Relaxed structures: FeRh

The outermost plane of Fe on both faces of a (110) film of FeRh was replaced by Al, Zr or In. The film has 10 atoms in its cell. They relaxed, at the in-plane lattice that an earlier step gave it.

A (110) film of FeRh, about 10 Å thick, spin-polarized, relaxed in PBEsol (GPAW):
10
Lattice="2.9745 0 0 0 4.2066 0 0 0 21.3818" pbc="T T F"
Fe 0 2.103 6.438
Rh 1.487 0 6.584
Fe 0 0 8.574
Rh 1.487 2.103 8.582
Rh 1.487 0 10.691
Fe 0 2.103 10.691
Fe 0 0 12.808
Rh 1.487 2.103 12.8
Rh 1.487 0 14.798
Fe 0 2.103 14.943

A (110) film of FeRh, about 10 Å thick, with Al for the outermost Fe, spin-polarized, relaxed in PBEsol (GPAW):
10
Lattice="2.9745 0 0 0 4.2066 0 0 0 21.5112" pbc="T T F"
Al 0 2.103 6.494
Rh 1.487 0 6.62
Fe 0 0 8.635
Rh 1.487 2.103 8.676
Rh 1.487 0 10.756
Fe 0 2.103 10.756
Rh 1.487 2.103 12.835
Fe 0 0 12.877
Rh 1.487 0 14.891
Al 0 2.103 15.017

A (110) film of FeRh, about 10 Å thick, with Zr for the outermost Fe, spin-polarized, relaxed in PBEsol (GPAW):
10
Lattice="2.9745 0 0 0 4.2066 0 0 0 21.5112" pbc="T T F"
Zr 0 2.103 6.194
Rh 1.487 0 6.615
Rh 1.487 2.103 8.607
Fe 0 0 8.687
Rh 1.487 0 10.756
Fe 0 2.103 10.756
Fe 0 0 12.824
Rh 1.487 2.103 12.904
Rh 1.487 0 14.896
Zr 0 2.103 15.317

A (110) film of FeRh, about 10 Å thick, with In for the outermost Fe, spin-polarized, relaxed in PBEsol (GPAW):
10
Lattice="2.9745 0 0 0 4.2066 0 0 0 21.5112" pbc="T T F"
In 0 2.103 6.039
Rh 1.487 0 6.67
Fe 0 0 8.663
Rh 1.487 2.103 8.675
Rh 1.487 0 10.756
Fe 0 2.103 10.756
Fe 0 0 12.848
Rh 1.487 2.103 12.836
Rh 1.487 0 14.841
In 0 2.103 15.472
